Relaxed structures: Li2MgTl

The amount of Zn in Li2MgTl was varied, by putting it in place of one Tl atom in cells of 64, 32 and 16 atoms. In each cell the atoms and the lattice relaxed.

Zn substituting for Tl in Li2MgTl (Fm-3m), 6.25% Zn, relaxed in PBEsol (VASP):
{"group": "Im-3m", "cell": {"a": 13.299}, "sites": [["Li", "16f", 0.1229, 0.1229, 0.1229], ["Li", "48k", 0.1249, 0.1249, 0.375], ["Mg", "8c", 0.25, 0.25, 0.25], ["Mg", "12d", 0, 0.25, 0.5], ["Mg", "12e", 0, 0, 0.2481], ["Tl", "6b", 0, 0, 0.5], ["Tl", "24h", 0, 0.2494, 0.2494], ["Zn", "2a", 0, 0, 0]]}

Zn substituting for Tl in Li2MgTl (Fm-3m), 12.5% Zn, relaxed in PBEsol (VASP):
{"group": "Fm-3m", "cell": {"a": 13.262}, "sites": [["Li", "32f", 0.1232, 0.1232, 0.3768], ["Li", "32f", 0.1251, 0.1251, 0.1251], ["Mg", "8c", 0.25, 0.25, 0.25], ["Mg", "24e", 0, 0, 0.2502], ["Tl", "4a", 0, 0, 0], ["Tl", "24d", 0, 0.25, 0.25], ["Zn", "4b", 0, 0, 0.5]]}

Zn substituting for Tl in Li2MgTl (Fm-3m), 25% Zn, relaxed in PBEsol (VASP):
{"group": "Pm-3m", "cell": {"a": 6.612}, "sites": [["Li", "8g", 0.2547, 0.2547, 0.2547], ["Mg", "1a", 0, 0, 0], ["Mg", "3c", 0, 0.5, 0.5], ["Tl", "3d", 0, 0, 0.5], ["Zn", "1b", 0.5, 0.5, 0.5]]}
